Relaxed structures: Pd2TeSe6

Films of Pd2TeSe6 with (11-20) faces were cut to different thicknesses. Each has the bulk's composition, and bare surfaces. Indices refer to the conventional cell of the ordered crystal (P-31m). The in-plane lattice was held at the bulk's, and all atoms relaxed.

The (11-20) surface of Pd2TeSe6 (P-31m), 6.7 Å film, relaxed in r2SCAN:
18
Lattice="5.1799 0 0 0 11.519 0 0 0 18.7852" pbc="T T F"
Se 1.749 3.511 6.769
Se 1.749 8.008 6.769
Se 1.602 0 6.888
Te 0.106 5.76 7.411
Pd 0.089 1.835 7.63
Pd 0.089 9.684 7.63
Se 3.658 0 8.323
Se 3.64 3.622 8.287
Se 3.64 7.897 8.287
Se 1.539 2.137 10.498
Se 1.522 5.76 10.463
Se 1.539 9.382 10.498
Pd 5.091 3.925 11.156
Pd 5.091 7.594 11.156
Te 5.074 0 11.374
Se 3.578 5.76 11.897
Se 3.431 2.248 12.016
Se 3.431 9.271 12.016

The (11-20) surface of Pd2TeSe6 (P-31m), 6.7 Å film, relaxed in PBEsol:
18
Lattice="4.8053 0 0 0 11.6164 0 0 0 18.7852" pbc="T T F"
Se 1.609 3.507 6.815
Se 1.609 8.109 6.815
Se 1.443 0 6.93
Te 0.096 5.808 7.469
Pd 0.059 1.835 7.789
Pd 0.059 9.781 7.789
Se 3.361 3.655 8.533
Se 3.361 7.962 8.533
Se 3.37 0 8.6
Se 1.435 5.808 10.185
Se 1.444 2.154 10.252
Se 1.444 9.463 10.252
Pd 4.746 3.973 10.996
Pd 4.746 7.643 10.996
Te 4.709 0 11.316
Se 3.362 5.808 11.855
Se 3.196 2.301 11.97
Se 3.196 9.316 11.97

The (11-20) surface of Pd2TeSe6 (P-31m), 10.1 Å film, relaxed in r2SCAN:
27
Lattice="5.1799 0 0 0 11.519 0 0 0 22.1385" pbc="T T F"
Se 1.874 3.489 6.552
Se 1.874 8.03 6.552
Se 1.697 0 6.717
Te 0.221 5.76 7.153
Pd 0.206 1.843 7.456
Pd 0.206 9.676 7.456
Se 3.758 3.656 8.066
Se 3.758 7.863 8.066
Se 3.776 0 8.153
Se 1.634 2.185 10.29
Se 1.57 5.76 10.339
Se 1.634 9.334 10.29
Te 0 0 11.069
Pd 0 3.927 11.069
Pd 0 7.592 11.069
Se 3.546 2.185 11.848
Se 3.61 5.76 11.8
Se 3.546 9.334 11.848
Se 1.404 0 13.985
Se 1.422 3.656 14.073
Se 1.422 7.863 14.073
Pd 4.973 1.843 14.682
Pd 4.973 9.676 14.682
Te 4.959 5.76 14.985
Se 3.483 0 15.421
Se 3.306 3.489 15.586
Se 3.306 8.03 15.586

The (11-20) surface of Pd2TeSe6 (P-31m), 10.1 Å film, relaxed in PBEsol:
27
Lattice="4.8053 0 0 0 11.6164 0 0 0 22.1385" pbc="T T F"
Se 1.753 3.487 6.727
Se 1.753 8.129 6.727
Se 1.493 0 6.793
Te 0.221 5.808 7.306
Pd 0.167 1.854 7.7
Pd 0.167 9.762 7.7
Se 3.438 0 8.415
Se 3.489 3.709 8.433
Se 3.489 7.907 8.433
Se 1.507 2.203 10.169
Se 1.45 5.808 10.222
Se 1.507 9.414 10.169
Te 0 0 11.069
Pd 0 3.969 11.069
Pd 0 7.647 11.069
Se 3.355 5.808 11.917
Se 3.298 2.203 11.969
Se 3.298 9.414 11.969
Se 1.367 0 13.724
Se 1.316 3.709 13.706
Se 1.316 7.907 13.706
Pd 4.638 1.854 14.439
Pd 4.638 9.762 14.439
Te 4.584 5.808 14.832
Se 3.313 0 15.345
Se 3.052 3.487 15.412
Se 3.052 8.129 15.412

The (11-20) surface of Pd2TeSe6 (P-31m), 13.4 Å film, relaxed in r2SCAN:
36
Lattice="5.1799 0 0 0 11.519 0 0 0 25.4918" pbc="T T F"
Se 2.003 3.485 6.353
Se 2.003 8.034 6.353
Se 1.806 0 6.508
Te 0.349 5.76 6.948
Pd 0.329 1.844 7.258
Pd 0.329 9.675 7.258
Se 3.885 3.663 7.867
Se 3.885 7.856 7.867
Se 3.896 0 7.956
Se 1.755 2.201 10.077
Se 1.755 9.318 10.077
Se 1.666 5.76 10.163
Te 0.117 0 10.827
Pd 0.117 3.922 10.893
Pd 0.117 7.597 10.893
Se 3.662 2.158 11.633
Se 3.722 5.76 11.622
Se 3.662 9.361 11.633
Se 1.458 0 13.869
Se 1.517 3.602 13.859
Se 1.517 7.917 13.859
Pd 5.063 1.838 14.599
Pd 5.063 9.681 14.599
Te 5.063 5.76 14.665
Se 3.514 0 15.329
Se 3.425 3.558 15.415
Se 3.425 7.961 15.415
Se 1.284 5.76 17.535
Se 1.295 2.097 17.625
Se 1.295 9.422 17.625
Pd 4.85 3.916 18.234
Pd 4.85 7.603 18.234
Te 4.83 0 18.544
Se 3.374 5.76 18.983
Se 3.177 2.274 19.138
Se 3.177 9.245 19.138

The (11-20) surface of Pd2TeSe6 (P-31m), 13.4 Å film, relaxed in PBEsol:
36
Lattice="4.8053 0 0 0 11.6164 0 0 0 25.4918" pbc="T T F"
Se 1.547 0 6.751
Se 1.835 3.529 6.757
Se 1.835 8.088 6.757
Te 0.276 5.808 7.319
Pd 0.264 1.868 7.701
Pd 0.264 9.748 7.701
Se 3.544 0 8.386
Se 3.589 3.694 8.519
Se 3.589 7.923 8.519
Se 1.606 2.189 10.097
Se 1.491 5.808 10.084
Se 1.606 9.427 10.097
Te 0.1 0 10.978
Pd 0.107 3.946 11.009
Pd 0.107 7.67 11.009
Se 3.443 5.808 11.808
Se 3.43 2.169 11.965
Se 3.43 9.448 11.965
Se 1.376 3.64 13.527
Se 1.376 7.977 13.527
Se 1.362 0 13.684
Pd 4.698 1.862 14.483
Te 4.705 5.808 14.514
Pd 4.698 9.755 14.483
Se 3.315 0 15.408
Se 3.199 3.619 15.395
Se 3.199 7.997 15.395
Se 1.217 2.115 16.973
Se 1.217 9.502 16.973
Se 1.261 5.808 17.106
Pd 4.541 3.94 17.791
Pd 4.541 7.677 17.791
Te 4.53 0 18.173
Se 2.97 2.279 18.735
Se 3.258 5.808 18.741
Se 2.97 9.337 18.735
